Computed properties of Ni2SeTe (R3m)

The starting structure is that of NiTe (R-3m), with half of the Te replaced by Se in one ordered arrangement.

How was it computed?
Structure relaxed by PBE+D3(BJ) in the program VASP.

Computing times, on virtual CPUs of a shared server
Method | k-points | One run
PBE+D3(BJ) (VASP) | 12×12×12 | 2.2 min on 1 CPU
One run is the wall time to compute the 4-atom cell from scratch, at fixed geometry with those k-points, plus any analysis of its bands, orbitals and charges, which differs between methods.

The density of states is a broadened average over interpolated bands, and can be 20% or more from the value at the Fermi level itself. The properties listed below are for a state with no moment on Ni. The Fermi velocity is from interpolated bands, which at times puts it 10 to 20% too low.

Where are the atoms?
The crystal is trigonal (R3m). Its primitive cell in POSCAR format:
Ni2SeTe
1.0
1.8619 3.2249 0
-1.8619 3.2249 0
0 -2.15 6.2054
Ni Se Te
2 1 1
Direct
0.1247 0.1247 0.3742
0.8678 0.8678 0.6035
0.7425 0.7425 0.2275
0.2649 0.2649 0.7948

What does the calculation predict?
Method | Formation energy (eV/atom) | Volume per atom (Å³) | Density of states at E_F (states/eV per atom) | Mean Fermi velocity (10⁵ m/s)
PBE+D3(BJ) | −0.230 | 18.63 | 0.70 | 4.6

It has no band gap in PBE+D3(BJ), and the states at the Fermi level are mainly Ni d.